Monoclinic Mg6Te5S from first principles

This crystal was derived from ZnSe (R3m) by replacing Se by S, then replacing Zn by Mg, then replacing 83.3% of the S by Te in an ordered pattern.

How was it computed?
Our DFT code relaxed the cell in r2SCAN, with our DFT code's soft PAW datasets, plane waves to 500 eV, Gaussian smearing of 0.02 eV. That geometry also served for the hybrid HSE06 (VASP).

Computing times, on virtual CPUs of a shared AMD EPYC server
Method | k-points | One run
r2SCAN (our DFT code) | 6×4×3 | 2.4 min on 1 CPU
r2SCAN+D3(BJ) (VASP) | 6×4×3 | not given
DD-r2SCANH (VASP) | 3×2×2 | not given
HSE06 (VASP) | 3×2×2 | not given
One run is the wall time to compute the 12-atom cell from scratch, at fixed geometry with those k-points, plus any analysis of its bands, orbitals and charges, which differs between methods. One run of DD-r2SCANH (VASP) leaves out the run for its permittivity.

Spin-orbit coupling is left out of the properties listed below, though the crystal holds Te. The formation energy's elemental references include the S8 molecule.

Where are the atoms?
The crystal is monoclinic (Pm). Its primitive cell in POSCAR format:
Mg6Te5S
1.0
4.4812 0 0
0 -7.7637 0.0004
0 2.5884 -10.925
Mg Te S
6 5 1
Direct
0 0.9966 0.9905
0.5 0.5006 0.0084
0 0.2477 0.6575
0.5 0.6918 0.6476
0.5 0.9479 0.3347
0 0.4485 0.3588
0 0.0877 0.2474
0.5 0.5823 0.2646
0 0.3099 0.913
0.5 0.7936 0.9052
0.5 0.0308 0.5878
0 0.5296 0.5855

What does the calculation predict?
Band gap (eV): r2SCAN gives 2.63, HSE06 gives 2.85
Formation energy (eV/atom): r2SCAN gives −1.135
Volume per atom (Å³): r2SCAN gives 31.67
Mean static permittivity: r2SCAN gives 7.4

In r2SCAN the gap is direct in this ordered cell; the valence edge is mainly Te p; the conduction edge is mainly Mg s. The hybrid DD-r2SCANH in the program VASP disagrees on the band gap, giving 3.61 eV. Local-orbital PBEsol in the program CP2K has no result, as it failed a test of convergence.

What is known of its stability?
At 0 K, r2SCAN finds no imaginary vibration at the zone centre. Its r2SCAN energy of mixing from MgS and MgTe in the R3m structure is +27 meV/atom.